Relaxed structures: HfZrTi3N5

One point defect at a time was put into HfZrTi3N5: Ti vacancy (site 1 of 3); Ti-on-Hf antisite. The perfect cell has 50 atoms. Its lattice was held, and the atoms relaxed.

A neutral Ti vacancy (site 1 of 3) in HfZrTi3N5 (I4mm), 50-atom cell, relaxed in r2SCAN:
{"group": "I4", "cell": {"a": 6.94, "c": 21.935}, "sites": [["Hf", "2a", 0, 0, 0.4], ["Hf", "8c", 0.0978, 0.2966, 0.9008], ["N", "2a", 0, 0, 0.108], ["N", "2a", 0, 0, 0.2994], ["N", "2a", 0, 0, 0.4989], ["N", "2a", 0, 0, 0.7016], ["N", "2a", 0, 0, 0.8934], ["N", "8c", 0.0992, 0.2997, 0.6007], ["N", "8c", 0.0997, 0.2996, 0.3991], ["N", "8c", 0.1001, 0.3002, 0.2027], ["N", "8c", 0.1004, 0.3003, 0.7984], ["N", "8c", 0.1036, 0.3152, 0.9989], ["Ti", "2a", 0, 0, 0.2059], ["Ti", "2a", 0, 0, 0.7944], ["Ti", "8c", 0.1027, 0.3017, 0.7038], ["Ti", "8c", 0.1036, 0.3022, 0.2963], ["Ti", "8c", 0.1166, 0.3064, 0.5001], ["Zr", "2a", 0, 0, 0.5997], ["Zr", "8c", 0.098, 0.2968, 0.0989]]}

A neutral Ti vacancy (site 1 of 3) in HfZrTi3N5 (I4mm), 50-atom cell, relaxed in PBEsol:
{"group": "I4", "cell": {"a": 6.897, "c": 21.762}, "sites": [["Hf", "2a", 0, 0, 0.3998], ["Hf", "8c", 0.0979, 0.2968, 0.9005], ["N", "2a", 0, 0, 0.1078], ["N", "2a", 0, 0, 0.2991], ["N", "2a", 0, 0, 0.4991], ["N", "2a", 0, 0, 0.7018], ["N", "2a", 0, 0, 0.8936], ["N", "8c", 0.0993, 0.2999, 0.6005], ["N", "8c", 0.0997, 0.2997, 0.3993], ["N", "8c", 0.1, 0.3, 0.2029], ["N", "8c", 0.1002, 0.3001, 0.798], ["N", "8c", 0.103, 0.3143, 0.9991], ["Ti", "2a", 0, 0, 0.2055], ["Ti", "2a", 0, 0, 0.7947], ["Ti", "8c", 0.102, 0.3013, 0.7032], ["Ti", "8c", 0.1026, 0.3016, 0.2968], ["Ti", "8c", 0.1147, 0.3054, 0.5001], ["Zr", "2a", 0, 0, 0.6], ["Zr", "8c", 0.0982, 0.2969, 0.0993]]}

A neutral Ti-on-Hf antisite in HfZrTi3N5 (I4mm), 50-atom cell, relaxed in r2SCAN:
{"group": "I4", "cell": {"a": 6.94, "c": 21.935}, "sites": [["Hf", "8c", 0.1043, 0.3019, 0.099], ["N", "2a", 0, 0, 0.0987], ["N", "2a", 0, 0, 0.3013], ["N", "2a", 0, 0, 0.5004], ["N", "2a", 0, 0, 0.6973], ["N", "2a", 0, 0, 0.9024], ["N", "8c", 0.0996, 0.2968, 0.5987], ["N", "8c", 0.0997, 0.3, 0.1985], ["N", "8c", 0.0997, 0.2999, 0.9987], ["N", "8c", 0.0997, 0.2999, 0.4029], ["N", "8c", 0.1, 0.3, 0.801], ["Ti", "2a", 0, 0, 0.1998], ["Ti", "2a", 0, 0, 0.4044], ["Ti", "2a", 0, 0, 0.6006], ["Ti", "2a", 0, 0, 0.996], ["Ti", "8c", 0.0968, 0.2951, 0.4966], ["Ti", "8c", 0.097, 0.2959, 0.699], ["Ti", "8c", 0.1009, 0.3, 0.9049], ["Zr", "2a", 0, 0, 0.8002], ["Zr", "8c", 0.1, 0.3, 0.3003]]}

A neutral Ti-on-Hf antisite in HfZrTi3N5 (I4mm), 50-atom cell, relaxed in PBEsol:
{"group": "I4", "cell": {"a": 6.897, "c": 21.762}, "sites": [["Hf", "8c", 0.1029, 0.3018, 0.6989], ["N", "2a", 0, 0, 0.1002], ["N", "2a", 0, 0, 0.2971], ["N", "2a", 0, 0, 0.5026], ["N", "2a", 0, 0, 0.6988], ["N", "2a", 0, 0, 0.9013], ["N", "8c", 0.0993, 0.2952, 0.1988], ["N", "8c", 0.0997, 0.3001, 0.7988], ["N", "8c", 0.0997, 0.3001, 0.5983], ["N", "8c", 0.0997, 0.2998, 0.0031], ["N", "8c", 0.1, 0.2999, 0.4009], ["Ti", "2a", 0, 0, 0.0041], ["Ti", "2a", 0, 0, 0.2002], ["Ti", "2a", 0, 0, 0.5965], ["Ti", "2a", 0, 0, 0.7998], ["Ti", "8c", 0.0977, 0.296, 0.0971], ["Ti", "8c", 0.0978, 0.2965, 0.2991], ["Ti", "8c", 0.1005, 0.3, 0.5042], ["Zr", "2a", 0, 0, 0.4002], ["Zr", "8c", 0.1, 0.3, 0.9005]]}
